Relaxed structures: Si5C

One point defect at a time was put into Si5C: Si vacancy (site 1 of 5); Si vacancy (site 3 of 5); Si interstitial. The perfect cell has 24 atoms. Its lattice was held, and the atoms relaxed.

A neutral Si vacancy (site 1 of 5) in Si5C (P2/m), 24-atom cell, relaxed in r2SCAN:
23
Lattice="0 7.1472 0 6.2749 -3.5736 0.0383 -0.0541 3.5736 -8.8478" pbc="T T T"
Si 4.969 3.615 -8.519
Si 4.969 7.105 -8.519
Si 2.084 8.934 -8.217
Si 1.654 5.36 -8.018
Si 4.901 0.065 -6.133
Si 4.901 3.509 -6.133
Si 2.304 1.787 -5.892
Si 0.212 5.36 -5.925
Si 6.201 5.36 -5.528
C 3.34 0.409 -5.076
C 3.34 3.164 -5.076
C 3.217 0.099 -3.606
C 3.217 3.475 -3.606
Si 0.176 5.36 -3.553
Si 0.019 1.787 -3.283
Si 3.976 5.36 -2.918
Si 4.059 1.787 -2.785
Si 1.387 3.565 -2.722
Si 1.387 7.156 -2.722
Si 4.033 -1.787 -0.601
Si 3.755 1.787 -0.365
Si 0.987 -0.054 -0.337
Si 0.987 3.627 -0.337

A neutral Si vacancy (site 1 of 5) in Si5C (P2/m), 24-atom cell, relaxed in PBEsol:
23
Lattice="0 7.1024 0 6.2451 -3.5512 0.0419 -0.0591 3.5512 -8.8168" pbc="T T T"
Si 4.939 3.62 -8.493
Si 4.939 7.034 -8.493
Si 2.109 8.878 -8.158
Si 1.62 5.327 -7.944
Si 4.852 0.047 -6.115
Si 4.852 3.504 -6.115
Si 0.194 5.327 -5.905
Si 2.319 1.776 -5.847
Si 6.191 5.327 -5.514
C 3.315 0.369 -5.054
C 3.315 3.182 -5.054
C 3.205 0.07 -3.597
C 3.205 3.481 -3.597
Si 0.152 5.327 -3.539
Si 0.027 1.776 -3.255
Si 3.942 5.327 -2.924
Si 4.023 1.776 -2.787
Si 1.405 3.554 -2.704
Si 1.405 7.1 -2.704
Si 4.036 -1.776 -0.618
Si 3.669 1.776 -0.392
Si 0.993 -0.068 -0.337
Si 0.993 3.619 -0.337

A neutral Si vacancy (site 3 of 5) in Si5C (P2/m), 24-atom cell, relaxed in r2SCAN:
{"group": "C2/m", "cell": {"a": 12.55, "b": 7.147, "c": 10.785, "beta": 124.88}, "sites": [["C", "8j", 0.2048, 0.2486, 0.4095], ["Si", "2d", 0, 0.5, 0.5], ["Si", "4i", 0.0429, 0, 0.9325], ["Si", "4i", 0.0503, 0.5, 0.9378], ["Si", "4i", 0.0657, 0, 0.6281], ["Si", "4i", 0.0967, 0.5, 0.3382], ["Si", "4i", 0.0987, 0, 0.3288], ["Si", "8j", 0.1853, 0.244, 0.0447], ["Si", "8j", 0.1925, 0.2681, 0.679]]}

A neutral Si vacancy (site 3 of 5) in Si5C (P2/m), 24-atom cell, relaxed in PBEsol:
{"group": "C2/m", "cell": {"a": 12.49, "b": 7.102, "c": 10.736, "beta": 124.8}, "sites": [["C", "8j", 0.2048, 0.2482, 0.4105], ["Si", "2d", 0, 0.5, 0.5], ["Si", "4i", 0.0402, 0, 0.9288], ["Si", "4i", 0.0483, 0.5, 0.9348], ["Si", "4i", 0.0671, 0, 0.6296], ["Si", "4i", 0.0989, 0.5, 0.3405], ["Si", "4i", 0.1017, 0, 0.3326], ["Si", "8j", 0.1854, 0.2434, 0.0456], ["Si", "8j", 0.193, 0.2722, 0.6785]]}

A neutral Si interstitial in Si5C (P2/m), 24-atom cell, relaxed in r2SCAN:
25
Lattice="0 7.1472 0 6.2749 -3.5736 0.0383 -0.0541 3.5736 -8.8478" pbc="T T T"
Si 5.294 7.108 -8.63
Si 5.108 3.595 -8.466
Si 2.058 5.26 -8.334
Si 2.173 8.88 -7.981
Si 5.088 -0.201 -6.363
Si 4.873 3.488 -6.067
Si 2.292 5.113 -6.079
C 3.28 6.77 -5.819
Si 6.228 1.668 -5.557
Si 2.344 1.634 -5.547
Si -0.001 8.789 -5.482
C 3.085 3.532 -5.141
Si 3.416 6.754 -4.041
C 2.606 1.082 -3.592
C 3.079 3.685 -3.53
Si 6.225 1.948 -3.295
Si 6.119 -1.586 -3.186
Si 3.862 2.13 -2.766
Si 3.922 5.127 -2.656
Si 1.188 7.397 -2.651
Si 1.253 3.744 -2.602
Si 4.094 1.819 -0.521
Si 4.102 -1.831 -0.39
Si 1.257 -0.174 -0.387
Si 1.127 3.607 -0.205

A neutral Si interstitial in Si5C (P2/m), 24-atom cell, relaxed in PBEsol:
25
Lattice="0 7.1024 0 6.2451 -3.5512 0.0419 -0.0591 3.5512 -8.8168" pbc="T T T"
Si 5.363 7.035 -8.677
Si 5.032 3.618 -8.41
Si 1.944 5.203 -8.272
Si 2.205 8.79 -7.886
Si 5.055 -0.219 -6.414
Si 4.778 3.484 -6.019
Si 2.246 5.102 -6.02
C 3.256 6.729 -5.839
Si 2.346 1.616 -5.49
Si 6.144 1.653 -5.531
Si -0.008 8.731 -5.446
C 3.011 3.537 -5.093
Si 3.692 -0.309 -4.071
C 2.655 1.07 -3.623
C 2.985 3.701 -3.524
Si 6.131 1.936 -3.263
Si 6.073 -1.644 -3.12
Si 3.803 2.178 -2.729
Si 1.293 7.28 -2.714
Si 1.207 3.714 -2.581
Si 3.838 5.114 -2.625
Si 1.364 -0.262 -0.458
Si 3.986 1.855 -0.489
Si 4.115 -1.843 -0.37
Si 1.089 3.611 -0.186
